Relaxed structures: W2MoS2Se2Te2

Biaxial strain was applied to W2MoS2Se2Te2 in the (0001) plane. Positive strain is tensile. Indices refer to the conventional cell of the ordered crystal (P3m1). The atoms and the rest of the lattice relaxed, so that the only stress is the imposed one.

W2MoS2Se2Te2 (P3m1), unstable to distortion according to a learned potential, relaxed in r2SCAN+D3(BJ) (VASP):
{"group": "P3m1", "cell": {"a": 3.319, "c": 20.479}, "sites": [["Mo", "1a", 0, 0, 0.6467], ["S", "1b", "1/3", "2/3", 0.0759], ["S", "1b", "1/3", "2/3", 0.9281], ["Se", "1a", 0, 0, 0.229], ["Se", "1a", 0, 0, 0.391], ["Te", "1b", "1/3", "2/3", 0.5548], ["Te", "1b", "1/3", "2/3", 0.7387], ["W", "1a", 0, 0, 0.0019], ["W", "1b", "1/3", "2/3", 0.3099]]}

W2MoS2Se2Te2 (P3m1), unstable to distortion according to a learned potential, relaxed in rev-vdW-DF2 (VASP):
{"group": "P3m1", "cell": {"a": 3.323, "c": 20.491}, "sites": [["Mo", "1a", 0, 0, 0.6464], ["S", "1b", "1/3", "2/3", 0.0768], ["S", "1b", "1/3", "2/3", 0.9278], ["Se", "1a", 0, 0, 0.2281], ["Se", "1a", 0, 0, 0.392], ["Te", "1b", "1/3", "2/3", 0.5536], ["Te", "1b", "1/3", "2/3", 0.7391], ["W", "1a", 0, 0, 0.0023], ["W", "1b", "1/3", "2/3", 0.31]]}

W2MoS2Se2Te2 (P3m1), unstable to distortion according to a learned potential, relaxed in LDA (GPAW):
{"group": "P3m1", "cell": {"a": 3.267, "c": 20.171}, "sites": [["Mo", "1a", 0, 0, 0.644], ["S", "1b", "1/3", "2/3", 0.0793], ["S", "1b", "1/3", "2/3", 0.9296], ["Se", "1a", 0, 0, 0.2281], ["Se", "1a", 0, 0, 0.3925], ["Te", "1b", "1/3", "2/3", 0.5511], ["Te", "1b", "1/3", "2/3", 0.7367], ["W", "1a", 0, 0, 0.0044], ["W", "1b", "1/3", "2/3", 0.3103]]}

W2MoS2Se2Te2 (P3m1), -3% biaxial strain in the (0001) plane, relaxed in r2SCAN+D3(BJ) (VASP):
{"group": "P3m1", "cell": {"a": 3.22, "c": 20.7}, "sites": [["Mo", "1a", 0, 0, 0.6475], ["S", "1b", "1/3", "2/3", 0.0761], ["S", "1b", "1/3", "2/3", 0.9269], ["Se", "1a", 0, 0, 0.2278], ["Se", "1a", 0, 0, 0.3916], ["Te", "1b", "1/3", "2/3", 0.5545], ["Te", "1b", "1/3", "2/3", 0.7405], ["W", "1a", 0, 0, 0.0014], ["W", "1b", "1/3", "2/3", 0.3097]]}

W2MoS2Se2Te2 (P3m1), -3% biaxial strain in the (0001) plane, relaxed in rev-vdW-DF2 (VASP):
{"group": "P3m1", "cell": {"a": 3.224, "c": 20.74}, "sites": [["Mo", "1a", 0, 0, 0.6471], ["S", "1b", "1/3", "2/3", 0.077], ["S", "1b", "1/3", "2/3", 0.9266], ["Se", "1a", 0, 0, 0.227], ["Se", "1a", 0, 0, 0.3926], ["Te", "1b", "1/3", "2/3", 0.5533], ["Te", "1b", "1/3", "2/3", 0.7408], ["W", "1a", 0, 0, 0.0018], ["W", "1b", "1/3", "2/3", 0.3098]]}

W2MoS2Se2Te2 (P3m1), -1.5% biaxial strain in the (0001) plane, relaxed in r2SCAN+D3(BJ) (VASP):
{"group": "P3m1", "cell": {"a": 3.27, "c": 20.588}, "sites": [["Mo", "1a", 0, 0, 0.6472], ["S", "1b", "1/3", "2/3", 0.0759], ["S", "1b", "1/3", "2/3", 0.9275], ["Se", "1a", 0, 0, 0.2284], ["Se", "1a", 0, 0, 0.3913], ["Te", "1b", "1/3", "2/3", 0.5547], ["Te", "1b", "1/3", "2/3", 0.7396], ["W", "1a", 0, 0, 0.0017], ["W", "1b", "1/3", "2/3", 0.3098]]}

W2MoS2Se2Te2 (P3m1), -1.5% biaxial strain in the (0001) plane, relaxed in rev-vdW-DF2 (VASP):
{"group": "P3m1", "cell": {"a": 3.273, "c": 20.616}, "sites": [["Mo", "1a", 0, 0, 0.6468], ["S", "1b", "1/3", "2/3", 0.0769], ["S", "1b", "1/3", "2/3", 0.9272], ["Se", "1a", 0, 0, 0.2275], ["Se", "1a", 0, 0, 0.3923], ["Te", "1b", "1/3", "2/3", 0.5535], ["Te", "1b", "1/3", "2/3", 0.74], ["W", "1a", 0, 0, 0.002], ["W", "1b", "1/3", "2/3", 0.3099]]}

W2MoS2Se2Te2 (P3m1), +1.5% biaxial strain in the (0001) plane, relaxed in r2SCAN+D3(BJ) (VASP):
{"group": "P3m1", "cell": {"a": 3.369, "c": 20.37}, "sites": [["Mo", "1a", 0, 0, 0.6465], ["S", "1b", "1/3", "2/3", 0.0757], ["S", "1b", "1/3", "2/3", 0.9286], ["Se", "1a", 0, 0, 0.2295], ["Se", "1a", 0, 0, 0.3907], ["Te", "1b", "1/3", "2/3", 0.5551], ["Te", "1b", "1/3", "2/3", 0.7378], ["W", "1a", 0, 0, 0.0021], ["W", "1b", "1/3", "2/3", 0.3101]]}

W2MoS2Se2Te2 (P3m1), +1.5% biaxial strain in the (0001) plane, relaxed in rev-vdW-DF2 (VASP):
{"group": "P3m1", "cell": {"a": 3.373, "c": 20.369}, "sites": [["Mo", "1a", 0, 0, 0.6461], ["S", "1b", "1/3", "2/3", 0.0767], ["S", "1b", "1/3", "2/3", 0.9283], ["Se", "1a", 0, 0, 0.2286], ["Se", "1a", 0, 0, 0.3918], ["Te", "1b", "1/3", "2/3", 0.5537], ["Te", "1b", "1/3", "2/3", 0.7383], ["W", "1a", 0, 0, 0.0024], ["W", "1b", "1/3", "2/3", 0.3101]]}

W2MoS2Se2Te2 (P3m1), +3% biaxial strain in the (0001) plane, relaxed in r2SCAN+D3(BJ) (VASP):
{"group": "P3m1", "cell": {"a": 3.419, "c": 20.248}, "sites": [["Mo", "1a", 0, 0, 0.6461], ["S", "1b", "1/3", "2/3", 0.0757], ["S", "1b", "1/3", "2/3", 0.9292], ["Se", "1a", 0, 0, 0.2299], ["Se", "1a", 0, 0, 0.3904], ["Te", "1b", "1/3", "2/3", 0.5552], ["Te", "1b", "1/3", "2/3", 0.737], ["W", "1a", 0, 0, 0.0024], ["W", "1b", "1/3", "2/3", 0.3101]]}

W2MoS2Se2Te2 (P3m1), +3% biaxial strain in the (0001) plane, relaxed in rev-vdW-DF2 (VASP):
{"group": "P3m1", "cell": {"a": 3.423, "c": 20.236}, "sites": [["Mo", "1a", 0, 0, 0.6457], ["S", "1b", "1/3", "2/3", 0.0766], ["S", "1b", "1/3", "2/3", 0.9288], ["Se", "1a", 0, 0, 0.2291], ["Se", "1a", 0, 0, 0.3915], ["Te", "1b", "1/3", "2/3", 0.5538], ["Te", "1b", "1/3", "2/3", 0.7375], ["W", "1a", 0, 0, 0.0027], ["W", "1b", "1/3", "2/3", 0.3102]]}

W2MoS2Se2Te2 (P3m1), +3% biaxial strain in the (0001) plane, relaxed in LDA (GPAW):
{"group": "P3m1", "cell": {"a": 3.365, "c": 19.887}, "sites": [["Mo", "1a", 0, 0, 0.6434], ["S", "1b", "1/3", "2/3", 0.0791], ["S", "1b", "1/3", "2/3", 0.9305], ["Se", "1a", 0, 0, 0.229], ["Se", "1a", 0, 0, 0.3921], ["Te", "1b", "1/3", "2/3", 0.5514], ["Te", "1b", "1/3", "2/3", 0.7353], ["W", "1a", 0, 0, 0.0048], ["W", "1b", "1/3", "2/3", 0.3105]]}

W2MoS2Se2Te2 (P3m1), +3% biaxial strain in the (0001) plane, other dimensions held, relaxed in r2SCAN+D3(BJ) (VASP):
{"group": "P3m1", "cell": {"a": 3.419, "c": 20.475}, "sites": [["Mo", "1a", 0, 0, 0.6456], ["S", "1b", "1/3", "2/3", 0.0754], ["S", "1b", "1/3", "2/3", 0.9303], ["Se", "1a", 0, 0, 0.2308], ["Se", "1a", 0, 0, 0.3896], ["Te", "1b", "1/3", "2/3", 0.5556], ["Te", "1b", "1/3", "2/3", 0.7356], ["W", "1a", 0, 0, 0.0028], ["W", "1b", "1/3", "2/3", 0.3102]]}

W2MoS2Se2Te2 (P3m1), +3% biaxial strain in the (0001) plane, other dimensions held, relaxed in rev-vdW-DF2 (VASP):
{"group": "P3m1", "cell": {"a": 3.423, "c": 20.491}, "sites": [["Mo", "1a", 0, 0, 0.6451], ["S", "1b", "1/3", "2/3", 0.0763], ["S", "1b", "1/3", "2/3", 0.9301], ["Se", "1a", 0, 0, 0.2301], ["Se", "1a", 0, 0, 0.3907], ["Te", "1b", "1/3", "2/3", 0.5543], ["Te", "1b", "1/3", "2/3", 0.7359], ["W", "1a", 0, 0, 0.0032], ["W", "1b", "1/3", "2/3", 0.3103]]}
